Trigonal Sn3S5Te from first principles

Sn3S5Te was derived from W3S5Te (Cm; itself made from WS2 by substitution) by replacing W by Sn.

How was it computed?
rVV10: plane-wave DFT (our DFT code), gave the structure
HSE06+D3(BJ): hybrid DFT (our DFT code), relaxed for itself
r2SCAN+D3(BJ): meta-GGA DFT (our DFT code), relaxed for itself

Computing times, on virtual CPUs of a shared AMD EPYC server
Method | k-points | One run
rVV10 (our DFT code) | 7×7×5 | 56 s on 1 CPU
r2SCAN+D3(BJ) (our DFT code) | 7×7×5 | 76 s on 1 CPU
mBEEF (VASP) | 7×7×5 | not given
HSE06+D3(BJ) (our DFT code) | 7×7×5 | 72 s on 8 CPUs
One run is the wall time to compute the 9-atom cell from scratch, at fixed geometry with those k-points, plus any analysis of its bands, orbitals and charges, which differs between methods.

An atom moved by 1.0 Å as the cell relaxed, so its bonds may not be those that it was built with. The cell's proportions changed by 48% as it relaxed. Spin-orbit coupling is left out of the properties listed below, though the crystal holds Te. The formation energy's elemental references include the S8 molecule. HSE06+D3(BJ) (our DFT code): In tests on layered crystals, this functional made a layer's own lattice about 1% too small, and put the layers about 3% too close. The geometry comes from the rVV10 functional, which tends to make lattice constants too large, by up to about 3%.

What does the calculation predict?
Property | Method and value
Band gap (eV) | rVV10 gives 0.64, HSE06+D3(BJ) gives 1.64, r2SCAN+D3(BJ) gives 1.24
Formation energy (eV/atom) | rVV10 gives −0.406, HSE06+D3(BJ) gives −0.519, r2SCAN+D3(BJ) gives −0.500
Volume per atom (Å³) | rVV10 gives 25.43, HSE06+D3(BJ) gives 23.33, r2SCAN+D3(BJ) gives 24.91
Bulk modulus (GPa) | r2SCAN+D3(BJ) gives 32

In rVV10 the gap is indirect; the valence edge is mainly S p; the conduction edge is mainly S p and Sn s.

What is known of its stability?
At 0 K, rVV10 finds no imaginary vibration at the zone centre.

Where are the atoms?
Trigonal, P31m (No. 157), with a = 6.626 Å, c = 6.020 Å
S 3c (0, 0.6653, 0.251), 2b (1/3, 2/3, 0.760)
Te 1a (0, 0, 0.697)
Sn 3c (0, 0.3427, 0.004)